Relaxed structures: La2Pt2Au

One point defect at a time was put into La2Pt2Au: La vacancy; Au-on-La antisite; H interstitial. The perfect cell has 30 atoms. Its lattice was held, and the atoms relaxed.

La2Pt2Au (P4/mbm), relaxed in PBEsol:
{"group": "P4/mbm", "cell": {"a": 7.692, "c": 3.886}, "sites": [["Au", "2b", 0, 0, 0.5], ["La", "4g", 0.1735, 0.6735, 0], ["Pt", "4h", 0.1306, 0.3694, 0.5]]}

A neutral La vacancy in La2Pt2Au (P4/mbm), 30-atom cell, relaxed in r2SCAN:
{"group": "Amm2", "cell": {"a": 11.712, "b": 11.073, "c": 11.073}, "sites": [["Au", "4e", 0.5, 0.248, 0.2474], ["Au", "8f", 0.176, 0.2498, 0.2479], ["La", "2a", 0, 0, 0.3391], ["La", "4c", 0.3278, 0, 0.3258], ["La", "4c", 0.332, 0, 0.6754], ["La", "4d", 0, 0.1751, 0.9943], ["La", "8f", 0.3294, 0.1733, 0.9965], ["Pt", "2b", 0.5, 0, 0.1305], ["Pt", "2b", 0.5, 0, 0.8709], ["Pt", "4c", 0.158, 0, 0.1297], ["Pt", "4c", 0.1638, 0, 0.8635], ["Pt", "4e", 0.5, 0.1295, 0.4988], ["Pt", "8f", 0.1676, 0.1285, 0.5097]]}

A neutral La vacancy in La2Pt2Au (P4/mbm), 30-atom cell, relaxed in PBEsol:
{"group": "Amm2", "cell": {"a": 11.659, "b": 10.879, "c": 10.879}, "sites": [["Au", "4e", 0.5, 0.248, 0.2471], ["Au", "8f", 0.1755, 0.2481, 0.2499], ["La", "2a", 0, 0, 0.3395], ["La", "4c", 0.3275, 0, 0.3267], ["La", "4c", 0.3342, 0, 0.6746], ["La", "4d", 0, 0.1744, 0.9921], ["La", "8f", 0.3286, 0.1724, 0.9966], ["Pt", "2b", 0.5, 0, 0.1323], ["Pt", "2b", 0.5, 0, 0.8712], ["Pt", "4c", 0.1584, 0, 0.1286], ["Pt", "4c", 0.1608, 0, 0.8577], ["Pt", "4e", 0.5, 0.1313, 0.4976], ["Pt", "8f", 0.1663, 0.1291, 0.5122]]}

A neutral Au-on-La antisite in La2Pt2Au (P4/mbm), 30-atom cell, relaxed in r2SCAN:
{"group": "Amm2", "cell": {"a": 11.712, "b": 11.073, "c": 11.073}, "sites": [["Au", "2a", 0, 0, 0.6659], ["Au", "4e", 0.5, 0.2494, 0.2486], ["Au", "8f", 0.182, 0.2427, 0.2513], ["La", "2a", 0, 0, 0.3323], ["La", "4c", 0.3282, 0, 0.6781], ["La", "4c", 0.3283, 0, 0.3276], ["La", "4d", 0, 0.1752, 0.9927], ["La", "8f", 0.3306, 0.1745, 0.998], ["Pt", "2b", 0.5, 0, 0.1308], ["Pt", "2b", 0.5, 0, 0.871], ["Pt", "4c", 0.1536, 0, 0.8581], ["Pt", "4c", 0.162, 0, 0.1231], ["Pt", "4e", 0.5, 0.1287, 0.5024], ["Pt", "8f", 0.1619, 0.1275, 0.5104]]}

A neutral Au-on-La antisite in La2Pt2Au (P4/mbm), 30-atom cell, relaxed in PBEsol:
{"group": "Amm2", "cell": {"a": 11.659, "b": 10.879, "c": 10.879}, "sites": [["Au", "2a", 0, 0, 0.6624], ["Au", "4e", 0.5, 0.2495, 0.2492], ["Au", "8f", 0.1797, 0.2431, 0.2529], ["La", "2a", 0, 0, 0.3325], ["La", "4c", 0.3288, 0, 0.328], ["La", "4c", 0.3292, 0, 0.6772], ["La", "4d", 0, 0.1753, 0.9935], ["La", "8f", 0.3307, 0.1733, 0.9986], ["Pt", "2b", 0.5, 0, 0.1321], ["Pt", "2b", 0.5, 0, 0.8702], ["Pt", "4c", 0.1521, 0, 0.856], ["Pt", "4c", 0.1623, 0, 0.1229], ["Pt", "4e", 0.5, 0.1302, 0.5019], ["Pt", "8f", 0.1627, 0.1286, 0.5099]]}

A neutral H interstitial in La2Pt2Au (P4/mbm), 30-atom cell, relaxed in r2SCAN:
{"group": "P4/m", "cell": {"a": 7.83, "c": 11.712}, "sites": [["Au", "1b", 0, 0, 0.5], ["Au", "1d", 0.5, 0.5, 0.5], ["Au", "2g", 0, 0, 0.1667], ["Au", "2h", 0.5, 0.5, 0.1714], ["H", "1c", 0.5, 0.5, 0], ["La", "4j", 0.183, 0.6675, 0], ["La", "8l", 0.1808, 0.6685, 0.3336], ["Pt", "4k", 0.123, 0.3641, 0.5], ["Pt", "8l", 0.1203, 0.3617, 0.1667]]}

A neutral H interstitial in La2Pt2Au (P4/mbm), 30-atom cell, relaxed in PBEsol:
{"group": "P4/m", "cell": {"a": 7.692, "c": 11.659}, "sites": [["Au", "1b", 0, 0, 0.5], ["Au", "1d", 0.5, 0.5, 0.5], ["Au", "2g", 0, 0, 0.1663], ["Au", "2h", 0.5, 0.5, 0.1695], ["H", "1c", 0.5, 0.5, 0], ["La", "4j", 0.1813, 0.667, 0], ["La", "8l", 0.1797, 0.6675, 0.3337], ["Pt", "4k", 0.1239, 0.3626, 0.5], ["Pt", "8l", 0.1218, 0.3608, 0.1668]]}
